Magnetic moments of Ag6TiCr2F18 (P-3m1)

The starting structure is that of Na2TiF6 (P-3m1), with the Ti on one of its sites replaced by Cr, and Na replaced by Ag.

VASP relaxed the atoms and the lattice in PBE+U, with PBE PAW potentials (F, Ti_pv, Cr_pv, Ag), a 520 eV cutoff, Gaussian smearing of 0.05 eV, U = 3.7 eV on Cr d and 3×3×5 k-points along the computed cell's own vectors. r2SCAN was run once at that geometry, with no U, from the same starting spins. Its potential for Cr has the 3p shell in the core. The spins are collinear and spin–orbit coupling is left out, so no moment has an orbital part. An atom's moment is the part within a sphere round it, so the atoms' moments needn't add up to the cell's. In a test, such moments on V to Ni lay typically 0.2 to 0.4 μB from measured ordered moments. In a test, a search of spin orders like the one below ended with antiparallel spins for three in four known antiferromagnets, and with parallel ones for seven in eight ferromagnets.

Computing times, on virtual CPUs of a shared Intel Xeon server
Method | k-points | Work | Runs | Total CPU time
PBE+U (VASP) | 3×3×5 | 1 cell of 27 atoms, relaxed | 4 | 4.6 h
r2SCAN (VASP) | 3×3×5 | 1 cell of 27 atoms, fixed geometry | 1 | 3.1 h
A total includes any relaxation, mostly from another method's geometry, and further runs for band edges, spin states, other properties or references, whose cells and meshes can differ.

In a metal, r2SCAN tends to overstate moments. The PBE+U formation energy is against the pure elements, each relaxed by the same method but with no U on Cr. It includes the fitted corrections of Wang et al. (2021) that the Materials Project uses: −0.462 eV for each F and −1.999 eV for each Cr. In a test on known compounds, such values lay typically 0.05 eV per atom from measured enthalpies, and over 0.18 in one case of ten. It doesn't show whether the crystal is stable against other compounds.

Net spin moment of the 27-atom cell: PBE+U gives 4.01 μB, r2SCAN gives 4.00 μB
Formation energy: PBE+U gives −2.264 eV/atom
Volume: PBE+U gives 15.00 Å³ per atom

In PBE+U the state given has parallel spins, and no gap or one of under 0.1 eV. Its spins started with sizes of 0.6 μB on Ti and 4 μB on Cr. The crystal was first relaxed from a start with parallel spins, and one other pattern of signs was then tried at that geometry. The first state is the one given. The other had antiparallel spins that cancel, and lay 37 meV per atom of Cr above it. An order that wasn't tried may lie lower. The relaxation kept the symmetry of the atoms and their starting spins. Any distortions of under 0.02 Å were then averaged out.

The crystal is trigonal, P-3m1 (No. 164), with a = 9.912 Å, c = 4.760 Å. These and the sites are of the conventional cell, and the computed one has 27 atoms.

Element | Site | Position | Spin moment in PBE+U (μB) | Spin moment in r2SCAN (μB)
F | 6i | 0.1456, 0.5728, 0.3299 | −0.02 | −0.01
F | 6i | 0.4766, 0.2383, 0.2092 | −0.07 | −0.05
F | 6i | 0.0930, 0.1861, 0.2165 | −0.01 | −0.01
Ti | 1a | 0, 0, 0 | 0.00 | 0.00
Cr | 2d | 2/3, 1/3, 0.4523 | 2.87 | 2.72
Ag | 6g | 0, 0.3582, 0 | −0.22 | −0.19